Relaxed structures: V3Ge

In V3Ge, every V atom was replaced by Ti, Nb or Ta. Each began in the structure of V3Ge, and the atoms and the lattice relaxed within its symmetry.

V3Ge (Pm-3n), relaxed in PBEsol (GPAW):
{"group": "Pm-3n", "cell": {"a": 4.718}, "sites": [["Ge", "2a", 0, 0, 0], ["V", "6c", 0, 0.5, 0.25]]}

Nb3Ge (Pm-3n), held on the lattice of V3Ge, relaxed in r2SCAN (VASP):
{"group": "Pm-3n", "cell": {"a": 4.74}, "sites": [["Ge", "2a", 0, 0, 0], ["Nb", "6c", 0, 0.5, 0.25]]}

Nb3Ge (Pm-3n), held on the lattice of V3Ge, relaxed in PBEsol (GPAW):
{"group": "Pm-3n", "cell": {"a": 4.718}, "sites": [["Ge", "2a", 0, 0, 0], ["Nb", "6c", 0, 0.5, 0.25]]}
